Relaxed structures: As2S3

In As2S3, one S atom in 24 (site 1 of 3) was replaced by Br, Sb or Te. All runs used one cell of 40 atoms, in which the atoms and the lattice relaxed.

As2S3 (P21/c), relaxed in rVV10:
{"group": "P2_1/c", "cell": {"a": 4.25, "b": 9.621, "c": 12.439, "beta": 109.52}, "sites": [["As", "4e", 0.0983, 0.6899, 0.2359], ["As", "4e", 0.3757, 0.6784, 0.5137], ["S", "4e", 0.0698, 0.2058, 0.6214], ["S", "4e", 0.1591, 0.5994, 0.6533], ["S", "4e", 0.3964, 0.1173, 0.3996]]}

Br substituting for S (site 1 of 3) in As2S3 (P21/c), 1 in 24, relaxed in r2SCAN+D3(BJ):
40
Lattice="8.3699 -0.0725 0.0056 0.0858 -9.6918 -0.0726 -0.1434 -0.0908 -11.5775" pbc="T T T"
As 1.395 -1.886 -11.465
As 5.593 -1.926 -11.493
S 2.016 -3.781 -10.416
S 6.189 -3.818 -10.433
S 3.922 -7.113 -10.215
S 8.025 -6.942 -10.175
S -0.056 -1.091 -9.874
S 4.139 -1.1 -9.9
As 7.678 -3.104 -8.874
As 3.52 -3.038 -8.88
As 2.659 -8.263 -8.689
As 6.741 -7.854 -8.497
S 5.997 -5.847 -7.648
S 2.361 -5.789 -7.387
S 6.453 -2.061 -7.23
S 2.274 -2.03 -7.235
S 4.067 -8.652 -7.028
S 8.35 -8.434 -7.01
As 4.301 -6.503 -6.25
As 0.679 -6.481 -5.953
As 3.544 -3.155 -5.68
As 7.731 -3.185 -5.677
S 0.014 -1.205 -4.663
S 4.181 -1.243 -4.631
S 1.834 -7.693 -4.4
Br 6.236 -7.974 -4.339
S 2.079 -3.889 -4.075
S 6.268 -3.942 -4.091
As 5.681 -1.97 -3.101
As 1.498 -1.912 -3.096
As 4.76 -6.859 -2.707
As 0.653 -6.702 -2.69
S 4.185 -8.852 -1.794
S 0.062 -8.662 -1.695
S 0.249 -2.904 -1.438
S 4.43 -2.945 -1.442
S 2.273 -6.073 -1.218
S 6.232 -6.111 -1.182
As 2.752 -8.038 -0.189
As 6.912 -8.001 -0.134

Br substituting for S (site 1 of 3) in As2S3 (P21/c), 1 in 24, relaxed in rVV10:
40
Lattice="8.3421 -0.0798 -0.004 0.094 -9.6825 -0.0726 -0.1294 -0.0884 -11.8615" pbc="T T T"
As 5.562 -1.918 -11.775
As 1.376 -1.882 -11.744
S 6.107 -3.853 -10.669
S 1.951 -3.821 -10.655
S 3.987 -7.069 -10.475
S 8.121 -6.955 -10.457
S 8.238 -1.116 -10.111
S 4.067 -1.046 -10.134
As 7.637 -3.11 -9.082
As 3.481 -3.036 -9.079
As 2.693 -8.227 -8.89
As 6.792 -7.905 -8.751
S 6.114 -5.832 -7.862
S 2.399 -5.778 -7.592
S 6.367 -2.055 -7.398
S 2.188 -2.006 -7.399
S 4.158 -8.685 -7.224
S 0.065 -8.451 -7.201
As 4.402 -6.496 -6.405
As 0.689 -6.507 -6.114
As 7.684 -3.208 -5.815
As 3.514 -3.146 -5.814
S 8.299 -1.252 -4.762
S 4.096 -1.179 -4.713
Br 6.294 -7.949 -4.488
S 1.919 -7.704 -4.525
S 6.169 -3.984 -4.201
S 2.023 -3.93 -4.167
As 1.471 -1.902 -3.151
As 5.634 -1.948 -3.165
As 4.755 -6.8 -2.762
As 0.684 -6.691 -2.789
S 4.237 -8.867 -1.854
S 0.123 -8.704 -1.765
S 4.342 -2.951 -1.471
S 0.169 -2.916 -1.462
S 2.338 -6.031 -1.272
S 6.29 -6.055 -1.222
As 2.774 -8.04 -0.184
As 6.927 -8.012 -0.162

Sb substituting for S (site 1 of 3) in As2S3 (P21/c), 1 in 24, spin-polarized, relaxed in r2SCAN+D3(BJ):
40
Lattice="8.6407 -0.0264 -0.021 0.0335 -9.6105 -0.0084 -0.108 -0.01 -11.5207" pbc="T T T"
As 1.475 -1.729 -11.373
As 5.782 -1.735 -11.384
S 2.132 -3.637 -10.374
S 6.448 -3.639 -10.385
S 3.871 -6.781 -10.116
S 8.312 -6.823 -10.144
S -0.01 -0.989 -9.797
S 4.302 -1.005 -9.803
As 7.982 -2.977 -8.858
As 3.66 -2.965 -8.842
As 7.038 -7.783 -8.512
As 2.604 -7.738 -8.476
S 6.409 -5.802 -7.632
S 1.966 -5.779 -7.523
S 2.413 -1.981 -7.184
S 6.739 -2.01 -7.188
S 8.552 -8.485 -6.963
S 4.167 -8.388 -6.961
As 4.916 -6.49 -6.037
As 0.532 -6.542 -5.917
As 3.691 -3.085 -5.63
As 8.006 -3.134 -5.636
S 0.055 -1.205 -4.62
S 4.386 -1.175 -4.609
Sb 6.407 -7.979 -4.371
S 1.846 -7.597 -4.356
S 6.521 -3.86 -4.056
S 2.228 -3.82 -4.033
As 1.573 -1.863 -3.071
As 5.891 -1.899 -3.072
As 0.557 -6.665 -2.702
As 4.883 -6.678 -2.599
S 8.591 -8.666 -1.757
S 4.188 -8.612 -1.67
S 4.627 -2.856 -1.425
S 0.312 -2.825 -1.42
S 2.036 -5.967 -1.14
S 6.442 -5.997 -1.089
As 7.12 -7.909 -0.156
As 2.672 -7.869 -0.123

Sb substituting for S (site 1 of 3) in As2S3 (P21/c), 1 in 24, spin-polarized, relaxed in rVV10:
40
Lattice="8.5629 -0.0634 -0.0192 0.0743 -9.5946 -0.0161 -0.1102 -0.0185 -11.8115" pbc="T T T"
As 5.759 -1.756 -11.664
As 1.491 -1.727 -11.653
S 2.097 -3.693 -10.629
S 6.37 -3.72 -10.642
S 3.927 -6.791 -10.384
S 8.272 -6.841 -10.406
S -0.017 -0.961 -10.026
S 4.264 -0.989 -10.03
As 7.933 -3.047 -9.067
As 3.656 -3.01 -9.049
As 2.584 -7.764 -8.728
As 6.964 -7.836 -8.741
S 6.38 -5.799 -7.827
S 1.988 -5.746 -7.76
S 6.649 -2.055 -7.359
S 2.365 -1.999 -7.355
S 8.516 -8.564 -7.152
S 4.144 -8.452 -7.143
As 4.855 -6.504 -6.184
As 0.543 -6.533 -6.08
As 7.966 -3.189 -5.773
As 3.699 -3.103 -5.772
S 0.058 -1.167 -4.738
S 4.378 -1.128 -4.708
Sb 6.4 -8.015 -4.493
S 1.913 -7.583 -4.479
S 2.221 -3.853 -4.114
S 6.455 -3.937 -4.142
As 5.888 -1.914 -3.119
As 1.598 -1.836 -3.132
As 0.572 -6.628 -2.791
As 4.843 -6.657 -2.701
S 8.554 -8.721 -1.821
S 4.19 -8.648 -1.746
S 4.553 -2.874 -1.453
S 0.289 -2.823 -1.452
S 2.072 -5.911 -1.167
S 6.436 -5.962 -1.145
As 7.047 -7.926 -0.174
As 2.668 -7.867 -0.134

Te substituting for S (site 1 of 3) in As2S3 (P21/c), 1 in 24, relaxed in r2SCAN+D3(BJ):
40
Lattice="8.6356 0.0159 -0.0152 -0.0181 -9.6525 -0.0209 -0.1163 -0.0264 -11.5154" pbc="T T T"
As 1.433 -1.75 -11.374
As 5.738 -1.732 -11.382
S 2.093 -3.657 -10.376
S 6.423 -3.629 -10.38
S 3.885 -6.841 -10.123
S 8.267 -6.815 -10.14
S -0.043 -1.009 -9.79
S 4.25 -1.021 -9.798
As 3.618 -2.988 -8.84
As 7.943 -2.951 -8.844
As 2.613 -7.796 -8.485
As 7.002 -7.789 -8.508
S 6.321 -5.818 -7.62
S 2.009 -5.826 -7.528
S 2.366 -2.02 -7.179
S 6.692 -1.981 -7.182
S 4.16 -8.467 -6.972
S 8.518 -8.444 -6.95
As 4.863 -6.559 -6.03
As 0.517 -6.528 -5.937
As 3.633 -3.135 -5.617
As 7.962 -3.099 -5.627
S 0.02 -1.213 -4.619
S 4.296 -1.218 -4.639
Te 6.391 -7.919 -4.367
S 1.791 -7.608 -4.36
S 2.153 -3.852 -4.024
S 6.488 -3.833 -4.044
As 1.532 -1.881 -3.069
As 5.825 -1.869 -3.095
As 0.549 -6.631 -2.694
As 4.869 -6.695 -2.614
S 8.56 -8.601 -1.765
S 4.196 -8.648 -1.691
S 0.262 -2.829 -1.413
S 4.592 -2.837 -1.424
S 2.086 -5.99 -1.154
S 6.371 -5.984 -1.081
As 7.09 -7.896 -0.156
As 2.692 -7.903 -0.139
